NbTiO4 (Pmma)

NbTiO4 was built from WTiO4 (Pmma; itself made from TiO2 by substitution) by replacing W by Nb.

Method
The geometry is from PBEsol (our DFT code, 420 eV cutoff) under symmetry constraints. Values from the machine-learned potential MACE-MPA-0 follow a separate relaxation.

Computing times, on virtual CPUs of a shared Intel Xeon (Granite Rapids) server
Method | k-points | One run
PBEsol (our DFT code) | 8×8×3 | 62 s on 1 CPU
r2SCAN (VASP) | 8×8×3 | not given
HSE03 (our DFT code) | 4×4×2 | 1.8 min on 2 CPUs
MACE-MPA-0 | n/a | under 1 s on 1 CPU
One run is the wall time to compute the 12-atom cell from scratch, at fixed geometry with those k-points, plus any analysis of its bands, orbitals and charges, which differs between methods.

A machine-learned potential finds that this structure, once disturbed, distorts and gains at least 8 meV per atom. The density of states is a broadened average over interpolated bands, and can be 20% or more from the value at the Fermi level itself.

Structure
The crystal is orthorhombic (Pmma). Its primitive cell in extended XYZ format, in Å:
12
Lattice="4.0113 0 0 0 3.8094 0 0 0 9.2717" pbc="T T T"
O 1.003 0 3.2
O 3.008 0 0.82
O 1.003 0 8.452
O 3.008 0 6.072
O 3.008 1.905 7.777
O 1.003 1.905 5.655
O 3.008 1.905 3.616
O 1.003 1.905 1.495
Ti 3.008 0 8.232
Ti 1.003 0 1.04
Nb 1.003 1.905 3.593
Nb 3.008 1.905 5.679

Properties
Method | Formation energy (eV/atom) | Volume per atom (Å³) | Bulk modulus (GPa) | Density of states within 0.4 eV of E_F (states/eV per atom)
PBEsol | −2.848 | 11.81 | n/a | 0.25
MACE-MPA-0 | n/a | 12.53 | 132 | n/a

It has no band gap in PBEsol, and the states at the Fermi level are mainly Ti d and Nb d.

Experiment
A sample of this composition has been made, with a cell that fits P42/mnm (quoted by Hiroi, 2015).

Stability
At 0 K, MACE-MPA-0 finds no imaginary vibration in a supercell of 48 atoms.